Relaxed structures: LaAuOS

In LaAuOS, every Au atom was replaced by Cu or Ag. Each began in the structure of LaAuOS, and the atoms and the lattice relaxed within its symmetry.

LaAuOS (Cmme), relaxed in HSE06 (our DFT code):
{"group": "Cmme", "cell": {"a": 5.849, "b": 5.872, "c": 9.113}, "sites": [["Au", "4e", 0.25, 0.25, 0], ["La", "4g", 0, 0.25, 0.6304], ["O", "4b", 0.25, 0, 0.5], ["S", "4g", 0, 0.25, 0.204]]}

LaAuOS (Cmme), relaxed in MS0 (VASP):
{"group": "Cmme", "cell": {"a": 5.827, "b": 5.855, "c": 9.073}, "sites": [["Au", "4e", 0.25, 0.25, 0], ["La", "4g", 0, 0.25, 0.632], ["O", "4b", 0.25, 0, 0.5], ["S", "4g", 0, 0.25, 0.2031]]}

LaCuOS (Cmme), relaxed in HSE06 (our DFT code):
{"group": "Cmme", "cell": {"a": 5.703, "b": 5.739, "c": 8.981}, "sites": [["Cu", "4e", 0.25, 0.25, 0], ["La", "4g", 0, 0.25, 0.6367], ["O", "4b", 0.25, 0, 0.5], ["S", "4g", 0, 0.25, 0.1848]]}

LaCuOS (Cmme), relaxed in r2SCAN (our DFT code):
{"group": "Cmme", "cell": {"a": 5.706, "b": 5.742, "c": 8.923}, "sites": [["Cu", "4e", 0.25, 0.25, 0], ["La", "4g", 0, 0.25, 0.639], ["O", "4b", 0.25, 0, 0.5], ["S", "4g", 0, 0.25, 0.1835]]}

LaCuOS (Cmme), relaxed in MS0 (VASP):
{"group": "Cmme", "cell": {"a": 5.68, "b": 5.734, "c": 8.967}, "sites": [["Cu", "4e", 0.25, 0.25, 0], ["La", "4g", 0, 0.25, 0.6377], ["O", "4b", 0.25, 0, 0.5], ["S", "4g", 0, 0.25, 0.1843]]}

LaAgOS (Cmme), relaxed in HSE06 (our DFT code):
{"group": "Cmme", "cell": {"a": 5.782, "b": 5.787, "c": 9.456}, "sites": [["Ag", "4e", 0.25, 0.25, 0], ["La", "4g", 0, 0.25, 0.6279], ["O", "4b", 0.25, 0, 0.5], ["S", "4g", 0, 0.25, 0.2052]]}

LaAgOS (Cmme), relaxed in PBEsol (VASP):
{"group": "Cmme", "cell": {"a": 5.718, "b": 5.719, "c": 9.254}, "sites": [["Ag", "4c", 0, 0, 0], ["La", "4g", 0, 0.25, 0.6318], ["O", "4b", 0.25, 0, 0.5], ["S", "4g", 0, 0.25, 0.2068]]}

LaAgOS (Cmme), relaxed in MS0 (VASP):
{"group": "Cmme", "cell": {"a": 5.761, "b": 5.788, "c": 9.428}, "sites": [["Ag", "4e", 0.25, 0.25, 0], ["La", "4g", 0, 0.25, 0.6289], ["O", "4b", 0.25, 0, 0.5], ["S", "4g", 0, 0.25, 0.2046]]}

LaAgOS (Cmme), held on the lattice of LaAuOS, relaxed in HSE06 (our DFT code):
{"group": "Cmme", "cell": {"a": 5.849, "b": 5.872, "c": 9.113}, "sites": [["Ag", "4e", 0.25, 0.25, 0], ["La", "4g", 0, 0.25, 0.6283], ["O", "4b", 0.25, 0, 0.5], ["S", "4g", 0, 0.25, 0.2081]]}

LaAgOS (Cmme), held on the lattice of LaAuOS, relaxed in PBEsol (VASP):
{"group": "Cmme", "cell": {"a": 5.793, "b": 5.794, "c": 8.95}, "sites": [["Ag", "4c", 0, 0, 0], ["La", "4g", 0, 0.25, 0.6321], ["O", "4b", 0.25, 0, 0.5], ["S", "4g", 0, 0.25, 0.2095]]}

LaAgOS (Cmme), held on the lattice of LaAuOS, relaxed in MS0 (VASP):
{"group": "Cmme", "cell": {"a": 5.827, "b": 5.856, "c": 9.073}, "sites": [["Ag", "4e", 0.25, 0.25, 0], ["La", "4g", 0, 0.25, 0.6297], ["O", "4b", 0.25, 0, 0.5], ["S", "4g", 0, 0.25, 0.2075]]}
